Relaxed structures: Nb5B6

A uniaxial stress strained Nb5B6 along [010]. Positive strain is tensile. The atoms and the rest of the lattice relaxed, so that the only stress is the imposed one.

Nb5B6 (Cmmm), +0.5% uniaxial strain along [010], relaxed in r2SCAN (VASP):
{"group": "Cmmm", "cell": {"a": 3.152, "b": 22.907, "c": 3.299}, "sites": [["B", "4i", 0, 0.2725, 0], ["B", "4j", 0, 0.0816, 0.5], ["B", "4j", 0, 0.4604, 0.5], ["Nb", "2a", 0, 0, 0], ["Nb", "4i", 0, 0.3858, 0], ["Nb", "4j", 0, 0.1943, 0.5]]}

Nb5B6 (Cmmm), +0.5% uniaxial strain along [010], relaxed in PBEsol (VASP):
{"group": "Cmmm", "cell": {"a": 3.138, "b": 22.79, "c": 3.276}, "sites": [["B", "4i", 0, 0.2726, 0], ["B", "4j", 0, 0.0818, 0.5], ["B", "4j", 0, 0.4603, 0.5], ["Nb", "2a", 0, 0, 0], ["Nb", "4i", 0, 0.3856, 0], ["Nb", "4j", 0, 0.1943, 0.5]]}

Nb5B6 (Cmmm), +1% uniaxial strain along [010], relaxed in r2SCAN (VASP):
{"group": "Cmmm", "cell": {"a": 3.149, "b": 23.021, "c": 3.295}, "sites": [["B", "4i", 0, 0.2723, 0], ["B", "4j", 0, 0.0814, 0.5], ["B", "4j", 0, 0.4604, 0.5], ["Nb", "2a", 0, 0, 0], ["Nb", "4i", 0, 0.3859, 0], ["Nb", "4j", 0, 0.1943, 0.5]]}

Nb5B6 (Cmmm), +1% uniaxial strain along [010], relaxed in PBEsol (VASP):
{"group": "Cmmm", "cell": {"a": 3.136, "b": 22.903, "c": 3.271}, "sites": [["B", "4i", 0, 0.2724, 0], ["B", "4j", 0, 0.0817, 0.5], ["B", "4j", 0, 0.4603, 0.5], ["Nb", "2a", 0, 0, 0], ["Nb", "4i", 0, 0.3857, 0], ["Nb", "4j", 0, 0.1943, 0.5]]}

Nb5B6 (Cmmm), +1.5% uniaxial strain along [010], relaxed in r2SCAN (VASP):
{"group": "Cmmm", "cell": {"a": 3.147, "b": 23.135, "c": 3.291}, "sites": [["B", "4i", 0, 0.2721, 0], ["B", "4j", 0, 0.0813, 0.5], ["B", "4j", 0, 0.4604, 0.5], ["Nb", "2a", 0, 0, 0], ["Nb", "4i", 0, 0.3859, 0], ["Nb", "4j", 0, 0.1943, 0.5]]}

Nb5B6 (Cmmm), +1.5% uniaxial strain along [010], relaxed in PBEsol (VASP):
{"group": "Cmmm", "cell": {"a": 3.133, "b": 23.016, "c": 3.267}, "sites": [["B", "4i", 0, 0.2723, 0], ["B", "4j", 0, 0.0815, 0.5], ["B", "4j", 0, 0.4603, 0.5], ["Nb", "2a", 0, 0, 0], ["Nb", "4i", 0, 0.3857, 0], ["Nb", "4j", 0, 0.1943, 0.5]]}

Nb5B6 (Cmmm), +1.5% uniaxial strain along [010], other dimensions held, relaxed in r2SCAN (VASP):
{"group": "Cmmm", "cell": {"a": 3.154, "b": 23.135, "c": 3.304}, "sites": [["B", "4i", 0, 0.2722, 0], ["B", "4j", 0, 0.0813, 0.5], ["B", "4j", 0, 0.4604, 0.5], ["Nb", "2a", 0, 0, 0], ["Nb", "4i", 0, 0.386, 0], ["Nb", "4j", 0, 0.1943, 0.5]]}

Nb5B6 (Cmmm), +1.5% uniaxial strain along [010], other dimensions held, relaxed in PBEsol (VASP):
{"group": "Cmmm", "cell": {"a": 3.14, "b": 23.016, "c": 3.28}, "sites": [["B", "4i", 0, 0.2723, 0], ["B", "4j", 0, 0.0816, 0.5], ["B", "4j", 0, 0.4603, 0.5], ["Nb", "2a", 0, 0, 0], ["Nb", "4i", 0, 0.3858, 0], ["Nb", "4j", 0, 0.1943, 0.5]]}
